La4PoTe3 (Pm-3m)

This crystal was modelled from TmPo (Fm-3m) by replacing Tm by La, then replacing 75% of the Po by Te in an ordered pattern.

The geometry is from r2SCAN (our DFT code, 600 eV cutoff) under symmetry constraints. Values from PBEsol (our DFT code) and the machine-learned potential PET-MAD-S 1.6 follow a separate relaxation.

Computing times, on virtual CPUs of a shared AMD EPYC server
Method | k-points | One run
r2SCAN (our DFT code) | 6×6×6 | 77 s on 1 CPU
PBEsol (our DFT code) | 6×6×6 | 75 s on 1 CPU
LAK (VASP) | 6×6×6 | not given
HSE06 (our DFT code) | 5×5×5 | 84 s on 8 CPUs
PET-MAD-S 1.6 | n/a | under 1 s on 1 CPU
One run is the wall time to compute the 8-atom cell from scratch, at fixed geometry with those k-points, plus any analysis of its bands, orbitals and charges, which differs between methods.

Spin-orbit coupling splits the 6p bands of Po by 2 eV or more, so the gaps, masses and densities of states of a method without it are rough. The density of states is a broadened average over interpolated bands, and can be 20% or more from the value at the Fermi level itself.

data_La4PoTe3
_symmetry_space_group_name_H-M 'Pm-3m'
_symmetry_Int_Tables_number 221
_cell_length_a 6.533
_cell_length_b 6.533
_cell_length_c 6.533
_cell_angle_alpha 90
_cell_angle_beta 90
_cell_angle_gamma 90
loop_
_atom_site_label
_atom_site_fract_x
_atom_site_fract_y
_atom_site_fract_z
La1 0 0.5 0.5
La2 0 0 0
Te1 0 0 0.5
Po1 0.5 0.5 0.5

Formation energy (eV/atom): r2SCAN gives −1.747, PBEsol gives −1.511, PET-MAD-S 1.6 gives −1.744
Volume per atom (Å³): r2SCAN gives 34.85, PBEsol gives 33.22, PET-MAD-S 1.6 gives 34.21
Bulk modulus (GPa): r2SCAN gives 56, PBEsol gives 60
Density of states within 0.4 eV of E_F (states/eV per atom): r2SCAN gives 0.68, PBEsol gives 0.68

It has no band gap in r2SCAN, and the states at the Fermi level are mainly La d. It has none in HSE06 either.

At 0 K, PBEsol finds no imaginary vibration at the zone centre, though PET-MAD-S 1.6 finds it unstable, with imaginary vibration at the zone centre (down to 71i cm⁻¹). Its r2SCAN energy of mixing from LaPo and LaTe in the Fm-3m structure is +6 meV/atom.